Relaxed structures: Ga7N4P3

A uniaxial stress strained Ga7N4P3 along [0001]. Positive strain is tensile. Indices refer to the conventional cell of the ordered crystal (R3m). The atoms and the rest of the lattice relaxed, so that the only stress is the imposed one.

Ga7N4P3 (R3m), +1% uniaxial strain along [0001], relaxed in PBEsol (VASP):
{"group": "R3m", "cell": {"a": 3.45, "c": 60.669}, "sites": [["Ga", "3a", 0, 0, 0.0003], ["Ga", "3a", 0, 0, 0.1397], ["Ga", "3a", 0, 0, 0.2919], ["Ga", "3a", 0, 0, 0.4171], ["Ga", "3a", 0, 0, 0.5835], ["Ga", "3a", 0, 0, 0.7087], ["Ga", "3a", 0, 0, 0.8616], ["N", "3a", 0, 0, 0.0326], ["N", "3a", 0, 0, 0.324], ["N", "3a", 0, 0, 0.6156], ["N", "3a", 0, 0, 0.741], ["P", "3a", 0, 0, 0.178], ["P", "3a", 0, 0, 0.4562], ["P", "3a", 0, 0, 0.8998]]}

Ga7N4P3 (R3m), +2% uniaxial strain along [0001], relaxed in PBEsol (VASP):
{"group": "R3m", "cell": {"a": 3.442, "c": 61.269}, "sites": [["Ga", "3a", 0, 0, 0.0004], ["Ga", "3a", 0, 0, 0.1398], ["Ga", "3a", 0, 0, 0.292], ["Ga", "3a", 0, 0, 0.417], ["Ga", "3a", 0, 0, 0.5837], ["Ga", "3a", 0, 0, 0.7087], ["Ga", "3a", 0, 0, 0.8617], ["N", "3a", 0, 0, 0.0325], ["N", "3a", 0, 0, 0.324], ["N", "3a", 0, 0, 0.6156], ["N", "3a", 0, 0, 0.7409], ["P", "3a", 0, 0, 0.178], ["P", "3a", 0, 0, 0.4561], ["P", "3a", 0, 0, 0.8998]]}

Ga7N4P3 (R3m), +3% uniaxial strain along [0001], relaxed in PBEsol (VASP):
{"group": "R3m", "cell": {"a": 3.435, "c": 61.87}, "sites": [["Ga", "3a", 0, 0, 0.0004], ["Ga", "3a", 0, 0, 0.1398], ["Ga", "3a", 0, 0, 0.2921], ["Ga", "3a", 0, 0, 0.4169], ["Ga", "3a", 0, 0, 0.5839], ["Ga", "3a", 0, 0, 0.7086], ["Ga", "3a", 0, 0, 0.8618], ["N", "3a", 0, 0, 0.0323], ["N", "3a", 0, 0, 0.3239], ["N", "3a", 0, 0, 0.6155], ["N", "3a", 0, 0, 0.7408], ["P", "3a", 0, 0, 0.178], ["P", "3a", 0, 0, 0.456], ["P", "3a", 0, 0, 0.8998]]}

Ga7N4P3 (R3m), +3% uniaxial strain along [0001], other dimensions held, relaxed in PBEsol (VASP):
{"group": "R3m", "cell": {"a": 3.459, "c": 61.87}, "sites": [["Ga", "3a", 0, 0, 0.0004], ["Ga", "3a", 0, 0, 0.1398], ["Ga", "3a", 0, 0, 0.2921], ["Ga", "3a", 0, 0, 0.4169], ["Ga", "3a", 0, 0, 0.5838], ["Ga", "3a", 0, 0, 0.7086], ["Ga", "3a", 0, 0, 0.8617], ["N", "3a", 0, 0, 0.0324], ["N", "3a", 0, 0, 0.3239], ["N", "3a", 0, 0, 0.6155], ["N", "3a", 0, 0, 0.7408], ["P", "3a", 0, 0, 0.1781], ["P", "3a", 0, 0, 0.4562], ["P", "3a", 0, 0, 0.8998]]}
